Crystal record: Ta4NbV3Fe4 (P2/m)

Ta4NbV3Fe4 was modelled from TaVFe (Imma) by replacing 25% of the V by Ti in an ordered pattern, then replacing Ti by Nb.

How was it computed?
The geometry is from r2SCAN (our DFT code, 500 eV cutoff) under symmetry constraints. Values from the hybrid HSE06 (our DFT code) and PBEsol (our DFT code) follow a separate relaxation.

Computing times, on virtual CPUs of a shared AMD EPYC server
Method | k-points | One run
r2SCAN (our DFT code) | 6×6×5 | 1.8 min on 1 CPU
PBEsol (our DFT code) | 6×6×5 | 75 s on 1 CPU
OFR2 (VASP) | 6×6×5 | not given
r2SCAN (our DFT code, second run) | 6×6×5 | 86 s on 4 CPUs
HSE06 (our DFT code) | 6×6×5 | 72 s on 8 CPUs
One run is the wall time to compute the 12-atom cell from scratch, at fixed geometry with those k-points, plus any analysis of its bands, orbitals and charges, which differs between methods.

The properties listed below are for a state with no moment on Fe. HSE06 tends to make a metal's bands too wide and its moments too large, so a GGA is often nearer to measurement. The density of states is a broadened average over interpolated bands, and can be 20% or more from the value at the Fermi level itself.

Where are the atoms?
The crystal is monoclinic (P2/m). Its primitive cell in POSCAR format:
Ta4NbV3Fe4
1.0
-4.945 0 0.0064
0 -5.0773 0
-0.0085 0 6.7373
Nb V Fe Ta
1 3 4 4
Direct
0.75 0.25 0.25
0.25 0.75 0.75
0.75 0.75 0.75
0.25 0.25 0.25
0.0074 0.5035 0.9923
0.4926 0.9965 0.5077
0.0074 0.9965 0.9923
0.4926 0.5035 0.5077
0.4934 0.75 0.1241
0.0028 0.25 0.633
0.0066 0.75 0.3759
0.4972 0.25 0.867

What does the calculation predict?
Formation energy (eV/atom): r2SCAN gives 0.008, HSE06 gives 0.270, PBEsol gives −0.184
Volume per atom (Å³): r2SCAN gives 14.10, HSE06 gives 13.99, PBEsol gives 13.86
Bulk modulus (GPa): r2SCAN gives 237, PBEsol gives 240
Density of states within 0.4 eV of E_F (states/eV per atom): r2SCAN gives 1.06, HSE06 gives 0.58, PBEsol gives 1.18

It has no band gap in r2SCAN, and the states at the Fermi level are mainly Fe d and Ta d. It has none in HSE06 either. Local-orbital vdW-DF2 in the program SIESTA disagrees on the volume per atom, giving 15.11 Å³.

What is known of its stability?
At 0 K, PBEsol finds no imaginary vibration at the zone centre.